Relaxed structures: PtGa2

Biaxial strain was applied to PtGa2 in the (001) plane. Positive strain is tensile. The atoms and the rest of the lattice relaxed, so that the only stress is the imposed one.

PtGa2 (Fm-3m), relaxed in vdW-DF-cx (SIESTA):
{"group": "Fm-3m", "cell": {"a": 5.98}, "sites": [["Ga", "8c", 0.25, 0.25, 0.25], ["Pt", "4a", 0, 0, 0]]}

PtGa2 (Fm-3m), -0.8% biaxial strain in the (001) plane, relaxed in PBE (GPAW):
{"group": "I4/mmm", "cell": {"a": 4.215, "c": 6.087}, "sites": [["Ga", "4d", 0, 0.5, 0.25], ["Pt", "2a", 0, 0, 0]]}

PtGa2 (Fm-3m), -0.8% biaxial strain in the (001) plane, relaxed in LDA (Quantum ESPRESSO):
{"group": "I4/mmm", "cell": {"a": 4.117, "c": 5.943}, "sites": [["Ga", "4d", 0, 0.5, 0.25], ["Pt", "2a", 0, 0, 0]]}

PtGa2 (Fm-3m), -0.8% biaxial strain in the (001) plane, relaxed in r2SCAN (VASP):
{"group": "I4/mmm", "cell": {"a": 4.163, "c": 6.014}, "sites": [["Ga", "4d", 0, 0.5, 0.25], ["Pt", "2a", 0, 0, 0]]}

PtGa2 (Fm-3m), -0.8% biaxial strain in the (001) plane, relaxed in vdW-DF-cx (SIESTA):
{"group": "I4/mmm", "cell": {"a": 4.195, "c": 6.058}, "sites": [["Ga", "4d", 0, 0.5, 0.25], ["Pt", "2a", 0, 0, 0]]}

PtGa2 (Fm-3m), +0.8% biaxial strain in the (001) plane, relaxed in PBE (GPAW):
{"group": "I4/mmm", "cell": {"a": 4.283, "c": 5.937}, "sites": [["Ga", "4d", 0, 0.5, 0.25], ["Pt", "2a", 0, 0, 0]]}

PtGa2 (Fm-3m), +0.8% biaxial strain in the (001) plane, relaxed in LDA (Quantum ESPRESSO):
{"group": "I4/mmm", "cell": {"a": 4.184, "c": 5.791}, "sites": [["Ga", "4d", 0, 0.5, 0.25], ["Pt", "2a", 0, 0, 0]]}

PtGa2 (Fm-3m), +0.8% biaxial strain in the (001) plane, relaxed in r2SCAN (VASP):
{"group": "I4/mmm", "cell": {"a": 4.23, "c": 5.861}, "sites": [["Ga", "4d", 0, 0.5, 0.25], ["Pt", "2a", 0, 0, 0]]}

PtGa2 (Fm-3m), +0.8% biaxial strain in the (001) plane, relaxed in vdW-DF-cx (SIESTA):
{"group": "I4/mmm", "cell": {"a": 4.263, "c": 5.9}, "sites": [["Ga", "4d", 0, 0.5, 0.25], ["Pt", "2a", 0, 0, 0]]}

PtGa2 (Fm-3m), +1.6% biaxial strain in the (001) plane, relaxed in PBE (GPAW):
{"group": "I4/mmm", "cell": {"a": 4.317, "c": 5.872}, "sites": [["Ga", "4d", 0, 0.5, 0.25], ["Pt", "2a", 0, 0, 0]]}

PtGa2 (Fm-3m), +1.6% biaxial strain in the (001) plane, relaxed in LDA (Quantum ESPRESSO):
{"group": "I4/mmm", "cell": {"a": 4.217, "c": 5.721}, "sites": [["Ga", "4d", 0, 0.5, 0.25], ["Pt", "2a", 0, 0, 0]]}

PtGa2 (Fm-3m), +1.6% biaxial strain in the (001) plane, relaxed in r2SCAN (VASP):
{"group": "I4/mmm", "cell": {"a": 4.264, "c": 5.789}, "sites": [["Ga", "4d", 0, 0.5, 0.25], ["Pt", "2a", 0, 0, 0]]}

PtGa2 (Fm-3m), +1.6% biaxial strain in the (001) plane, relaxed in vdW-DF-cx (SIESTA):
{"group": "I4/mmm", "cell": {"a": 4.296, "c": 5.838}, "sites": [["Ga", "4d", 0, 0.5, 0.25], ["Pt", "2a", 0, 0, 0]]}

PtGa2 (Fm-3m), +1.6% biaxial strain in the (001) plane, other dimensions held, relaxed in PBE (GPAW):
{"group": "I4/mmm", "cell": {"a": 4.317, "c": 6.009}, "sites": [["Ga", "4d", 0, 0.5, 0.25], ["Pt", "2a", 0, 0, 0]]}

PtGa2 (Fm-3m), +1.6% biaxial strain in the (001) plane, other dimensions held, relaxed in LDA (Quantum ESPRESSO):
{"group": "I4/mmm", "cell": {"a": 4.217, "c": 5.87}, "sites": [["Ga", "4d", 0, 0.5, 0.25], ["Pt", "2a", 0, 0, 0]]}

PtGa2 (Fm-3m), +1.6% biaxial strain in the (001) plane, other dimensions held, relaxed in r2SCAN (VASP):
{"group": "I4/mmm", "cell": {"a": 4.264, "c": 5.935}, "sites": [["Ga", "4d", 0, 0.5, 0.25], ["Pt", "2a", 0, 0, 0]]}

PtGa2 (Fm-3m), +1.6% biaxial strain in the (001) plane, other dimensions held, relaxed in vdW-DF-cx (SIESTA):
{"group": "I4/mmm", "cell": {"a": 4.296, "c": 5.98}, "sites": [["Ga", "4d", 0, 0.5, 0.25], ["Pt", "2a", 0, 0, 0]]}
